Crystal record: Sc2Co2Si (Immm)

The starting structure is a calculated one from the Alexandria database (agm003406577).

We optimised the atoms and lattice with plane-wave r2SCAN in our DFT code, keeping the symmetry. We then ran the hybrid HSE06 (our DFT code) on the result. For comparison we relaxed it with PBEsol (our DFT code) and the machine-learned potential MACE-MPA-0.

Computing times, on virtual CPUs of a shared AMD EPYC server
Method | k-points | One run
r2SCAN (our DFT code) | 12×12×12 | 75 s on 1 CPU
r2SCAN (VASP) | 12×12×12 | not given
PBEsol (our DFT code) | 12×12×12 | 50 s on 1 CPU
TM (VASP) | 12×12×12 | not given
r2SCAN (our DFT code, second run) | 12×12×12 | 63 s on 2 CPUs
HSE06 (our DFT code) | 11×11×11 | 34 s on 12 CPUs
HISS (our DFT code) | 11×11×11 | 32 s on 12 CPUs
MACE-MPA-0 | n/a | under 1 s on 1 CPU
PBEsol+DMFT (w2dynamics) | 10×10×10 | not given
One run is the wall time to compute the 5-atom cell from scratch, at fixed geometry with those k-points, plus any analysis of its bands, orbitals and charges, which differs between methods. DMFT's k-points and times are for primitive cells, which can have fewer atoms, and one run covers its bands and all the iterations of its loop.

The properties listed below are for a state with no moment on Co. HSE06 tends to make a metal's bands too wide and its moments too large, so a GGA is often nearer to measurement. The density of states is a broadened average over interpolated bands, and can be 20% or more from the value at the Fermi level itself.

Property | Method and value
Formation energy (eV/atom) | r2SCAN gives −0.517, PBEsol gives −0.648, MACE-MPA-0 gives −0.611
Volume per atom (Å³) | r2SCAN gives 14.99, PBEsol gives 14.70, MACE-MPA-0 gives 15.06
Bulk modulus (GPa) | PBEsol gives 141, MACE-MPA-0 gives 115
Density of states at E_F (states/eV per atom) | r2SCAN gives 0.84, HSE06 gives 0.61, PBEsol gives 0.89
Shear modulus (GPa) | PBEsol gives 44, MACE-MPA-0 gives 44
Debye temperature from elasticity (K) | PBEsol gives 394, MACE-MPA-0 gives 392
Highest phonon at Γ (cm⁻¹) | PBEsol gives 398, MACE-MPA-0 gives 326

It has no band gap in r2SCAN, and the states at the Fermi level are mainly Co d and Sc d. It has none in HSE06 or HISS either. Dynamical mean-field theory (PBEsol+DMFT in w2dynamics; U = 7.3 eV and J = 0.88 eV on Co d) describes the paramagnet at 600 K. Such results depend on U and J. The paramagnet is a Fermi liquid. It has a mass enhancement of 1.2 and no large unscreened d moment.

At 0 K, PBEsol finds no imaginary vibration at the zone centre.

Orthorhombic, Immm (No. 71), with a = 3.756 Å, b = 5.099 Å, c = 7.827 Å
Si 2b (1/2, 0, 0)
Sc 4i (0, 0, 0.299)
Co 4g (0, 0.264, 0)